Relaxed structures: MoReS4

Biaxial strain was applied to a sheet of MoReS4 in its plane. Positive strain is tensile. Only the atoms relaxed in the strained cells.

A sheet of MoReS4, +1.5% biaxial strain in its plane, relaxed in r2SCAN (VASP):
12
Lattice="6.5046 0 0 0 5.5613 0 0 0 16.2682" pbc="T T F"
S 5.711 0.452 6.561
S 0.793 3.232 6.561
S 2.49 0.477 6.668
S 4.014 3.258 6.668
Mo 0.761 1.412 8.135
Re 4.202 1.356 8.135
Re 2.303 4.137 8.135
Mo 5.744 4.192 8.135
S 2.49 0.477 9.602
S 4.014 3.258 9.602
S 5.711 0.452 9.708
S 0.793 3.232 9.708

A sheet of MoReS4, +1.5% biaxial strain in its plane, relaxed in PBEsol (Quantum ESPRESSO):
12
Lattice="6.3947 0 0 0 5.4488 0 0 0 16.2682" pbc="T T F"
S 5.615 0.438 6.524
S 0.78 3.163 6.524
S 2.447 0.476 6.664
S 3.948 3.2 6.664
Re 4.153 1.317 8.135
Mo 0.725 1.386 8.135
Re 2.242 4.041 8.135
Mo 5.669 4.111 8.135
S 2.447 0.476 9.606
S 3.948 3.2 9.606
S 5.615 0.438 9.746
S 0.78 3.163 9.746

A sheet of MoReS4, +3% biaxial strain in its plane, relaxed in r2SCAN (VASP):
12
Lattice="6.6007 0 0 0 5.6435 0 0 0 16.2682" pbc="T T F"
S 5.78 0.471 6.611
S 0.821 3.292 6.611
S 2.513 0.47 6.676
S 4.088 3.292 6.676
Mo 0.794 1.426 8.135
Re 4.205 1.386 8.135
Re 2.396 4.208 8.135
Mo 5.807 4.248 8.135
S 2.513 0.47 9.594
S 4.088 3.292 9.594
S 5.78 0.471 9.659
S 0.821 3.292 9.659

A sheet of MoReS4, +3% biaxial strain in its plane, relaxed in PBEsol (Quantum ESPRESSO):
12
Lattice="6.4892 0 0 0 5.5293 0 0 0 16.2682" pbc="T T F"
S 5.702 0.445 6.557
S 0.787 3.21 6.557
S 2.491 0.48 6.68
S 3.998 3.244 6.68
Re 4.208 1.347 8.135
Mo 0.754 1.402 8.135
Re 2.281 4.111 8.135
Mo 5.735 4.166 8.135
S 2.491 0.48 9.59
S 3.998 3.244 9.59
S 5.702 0.445 9.712
S 0.787 3.21 9.712

A sheet of MoReS4, +6% biaxial strain in its plane, relaxed in r2SCAN (VASP):
12
Lattice="6.793 0 0 0 5.8078 0 0 0 16.2682" pbc="T T F"
S 2.575 0.465 6.694
S 5.929 0.505 6.666
S 0.864 3.408 6.666
S 4.218 3.369 6.694
Re 4.263 1.432 8.135
Mo 0.843 1.46 8.135
Re 2.53 4.336 8.135
Mo 5.95 4.364 8.135
S 2.575 0.465 9.575
S 5.929 0.505 9.604
S 0.864 3.408 9.604
S 4.218 3.369 9.575

A sheet of MoReS4, +6% biaxial strain in its plane, relaxed in PBEsol (Quantum ESPRESSO):
12
Lattice="6.6782 0 0 0 5.6903 0 0 0 16.2682" pbc="T T F"
S 2.535 0.464 6.693
S 5.836 0.487 6.652
S 0.843 3.332 6.652
S 4.143 3.309 6.693
Mo 0.82 1.431 8.135
Re 4.212 1.4 8.135
Re 2.466 4.245 8.135
Mo 5.859 4.276 8.135
S 2.535 0.464 9.577
S 5.836 0.487 9.617
S 0.843 3.332 9.617
S 4.143 3.309 9.577
